HgTiBi2 (P3m1)

HgTiBi2 was derived from HgTiAs2 (P3m1; itself made from InN by substitution) by replacing As by Bi.

How was it computed?
We optimised the atoms and lattice with plane-wave PBE in VASP, keeping the symmetry.

Computing times, on virtual CPUs of a shared server
Method | k-points | One run
PBE (VASP) | 10×10×6 | 99 s on 1 CPU
One run is the wall time to compute the 4-atom cell from scratch, at fixed geometry with those k-points, plus any analysis of its bands, orbitals and charges, which differs between methods.

An atom moved by 1.3 Å as the cell relaxed, so its bonds may not be those that it was built with. Spin-orbit coupling is left out of the properties listed below, though the crystal holds Bi and Hg.

Where are the atoms?
The crystal is trigonal (P3m1). Its primitive cell in extended XYZ format, in Å:
4
Lattice="2.2636 0 3.9206 -4.5272 0 0 0 -7.2492 0" pbc="T T T"
Ti 0 -5.808 2.614
Bi 0 -7.107 0
Bi 0 -2.891 2.614
Hg 0 -4.202 0

What is known of its stability?
In PBE it is unstable against its elements.

What does the calculation predict?
Property | PBE
Band gap (eV) | 0.11
Formation energy (eV/atom) | 0.204
Volume per atom (Å³) | 32.17

The machine-learned potential MACE-MPA-0 has no result, as it relaxes the parent to another structure.